Relaxed structures: CrAu4

In CrAu4, the spins of the Cr atoms were started parallel, alternating in sign from one plane of Cr to the next, or absent. Indices refer to the conventional cell of the ordered crystal (I4/m). On the cubic axes of the simpler crystal in which Cr and Au aren't told apart, (001) is of the type {100}, (110) is of the type {210} and (101) is of the type {531}. The atoms, the lattice and the sizes of the moments relaxed in each state.

CrAu4 (I4/m), spins ferromagnetic, relaxed in PBE (VASP):
{"group": "I4/m", "cell": {"a": 6.523, "c": 4.085}, "sites": [["Au", "8h", 0.1021, 0.2965, 0.5], ["Cr", "2a", 0, 0, 0]]}

CrAu4 (I4/m), spins alternating (001) planes, relaxed in PBE (VASP):
{"group": "I4/m", "cell": {"a": 6.483, "c": 4.125}, "sites": [["Au", "8h", 0.1032, 0.2965, 0.5], ["Cr", "2a", 0, 0, 0]]}

CrAu4 (started in I4/m), spins alternating (110) planes, relaxed in PBE (VASP):
{"group": "C2/m", "cell": {"a": 9.238, "b": 4.043, "c": 6.521, "beta": 134.52}, "sites": [["Au", "4i", 0.1028, 0.5, 0.806], ["Au", "4i", 0.2045, 0, 0.6021], ["Cr", "2a", 0, 0, 0]]}

CrAu4 (started in I4/m), spins alternating (101) planes, relaxed in PBE (VASP):
{"group": "P-1", "cell": {"a": 4.068, "b": 5.032, "c": 5.052, "alpha": 81.14, "beta": 66.46, "gamma": 66.61}, "sites": [["Au", "2i", 0.2033, 0.1941, 0.3981], ["Au", "2i", 0.3977, 0.3977, 0.8065], ["Cr", "1a", 0, 0, 0]]}

CrAu4 (I4/m), no spin, relaxed in PBE (VASP):
{"group": "I4/m", "cell": {"a": 6.443, "c": 4.03}, "sites": [["Au", "8h", 0.1053, 0.2937, 0.5], ["Cr", "2a", 0, 0, 0]]}
